Relaxed structures: NbMo

In NbMo, every Mo atom was replaced by W or Re. Each began in the structure of NbMo, and the atoms and the lattice relaxed within its symmetry.

NbMo (Cmme), relaxed in PBEsol (our DFT code):
{"group": "Cmme", "cell": {"a": 3.19, "b": 4.543, "c": 9.017}, "sites": [["Mo", "4g", 0, 0.25, 0.3817], ["Nb", "4g", 0, 0.25, 0.8675]]}

NbMo (Cmme), relaxed in vdW-DF (SIESTA):
{"group": "Cmme", "cell": {"a": 3.258, "b": 4.64, "c": 9.204}, "sites": [["Mo", "4g", 0, 0.25, 0.3816], ["Nb", "4g", 0, 0.25, 0.8674]]}

NbW (Cmme), relaxed in PBEsol (our DFT code):
{"group": "Cmme", "cell": {"a": 3.199, "b": 4.527, "c": 9.105}, "sites": [["Nb", "4g", 0, 0.25, 0.8686], ["W", "4g", 0, 0.25, 0.3809]]}

NbW (Cmme), relaxed in vdW-DF (SIESTA):
{"group": "Cmme", "cell": {"a": 3.263, "b": 4.616, "c": 9.284}, "sites": [["Nb", "4g", 0, 0.25, 0.868], ["W", "4g", 0, 0.25, 0.3813]]}

NbRe (Cmme), relaxed in PBEsol (our DFT code):
{"group": "Cmme", "cell": {"a": 3.139, "b": 4.503, "c": 9.021}, "sites": [["Nb", "4g", 0, 0.25, 0.8666], ["Re", "4g", 0, 0.25, 0.3812]]}

NbRe (Cmme), relaxed in r2SCAN (our DFT code):
{"group": "Cmme", "cell": {"a": 3.164, "b": 4.526, "c": 9.073}, "sites": [["Nb", "4g", 0, 0.25, 0.8658], ["Re", "4g", 0, 0.25, 0.3819]]}

NbRe (Cmme), relaxed in vdW-DF (SIESTA):
{"group": "Cmme", "cell": {"a": 3.204, "b": 4.593, "c": 9.174}, "sites": [["Nb", "4g", 0, 0.25, 0.8663], ["Re", "4g", 0, 0.25, 0.3811]]}
